Relaxed structures: Ag3CuCo2Sn2

A uniaxial stress strained Ag3CuCo2Sn2 along [100]. Positive strain is tensile. Indices refer to the conventional cell of the ordered crystal (Amm2). The atoms and the rest of the lattice relaxed, so that the only stress is the imposed one.

Ag3CuCo2Sn2 (Amm2), -3% uniaxial strain along [100], spin-polarized, relaxed in PBEsol:
{"group": "Amm2", "cell": {"a": 4.368, "b": 5.958, "c": 9.481}, "sites": [["Ag", "2a", 0, 0, 0.8457], ["Ag", "4d", 0, 0.2339, 0.0894], ["Co", "4e", 0.5, 0.2255, 0.4073], ["Cu", "2b", 0.5, 0, 0.1513], ["Sn", "2a", 0, 0, 0.346], ["Sn", "2b", 0.5, 0, 0.6637]]}

Ag3CuCo2Sn2 (Amm2), -1.5% uniaxial strain along [100], spin-polarized, relaxed in PBEsol:
{"group": "Amm2", "cell": {"a": 4.436, "b": 5.746, "c": 9.753}, "sites": [["Ag", "2a", 0, 0, 0.8459], ["Ag", "4d", 0, 0.2413, 0.0846], ["Co", "4e", 0.5, 0.2128, 0.4129], ["Cu", "2b", 0.5, 0, 0.1503], ["Sn", "2a", 0, 0, 0.3363], ["Sn", "2b", 0.5, 0, 0.6727]]}

Ag3CuCo2Sn2 (Amm2), +1.5% uniaxial strain along [100], spin-polarized, relaxed in PBEsol:
{"group": "Amm2", "cell": {"a": 4.571, "b": 5.671, "c": 9.697}, "sites": [["Ag", "2a", 0, 0, 0.8449], ["Ag", "4d", 0, 0.2429, 0.0855], ["Co", "4e", 0.5, 0.2114, 0.4133], ["Cu", "2b", 0.5, 0, 0.1468], ["Sn", "2a", 0, 0, 0.337], ["Sn", "2b", 0.5, 0, 0.6737]]}

Ag3CuCo2Sn2 (Amm2), +3% uniaxial strain along [100], spin-polarized, relaxed in PBEsol:
{"group": "Amm2", "cell": {"a": 4.639, "b": 5.643, "c": 9.662}, "sites": [["Ag", "2a", 0, 0, 0.8445], ["Ag", "4d", 0, 0.2434, 0.0861], ["Co", "4e", 0.5, 0.2116, 0.4131], ["Cu", "2b", 0.5, 0, 0.1454], ["Sn", "2a", 0, 0, 0.3378], ["Sn", "2b", 0.5, 0, 0.6738]]}

Ag3CuCo2Sn2 (Amm2), +3% uniaxial strain along [100], other dimensions held, spin-polarized, relaxed in PBEsol:
{"group": "Amm2", "cell": {"a": 4.639, "b": 5.704, "c": 9.731}, "sites": [["Ag", "2a", 0, 0, 0.8446], ["Ag", "4d", 0, 0.2425, 0.0858], ["Co", "4e", 0.5, 0.2084, 0.4136], ["Cu", "2b", 0.5, 0, 0.1451], ["Sn", "2a", 0, 0, 0.3377], ["Sn", "2b", 0.5, 0, 0.6737]]}
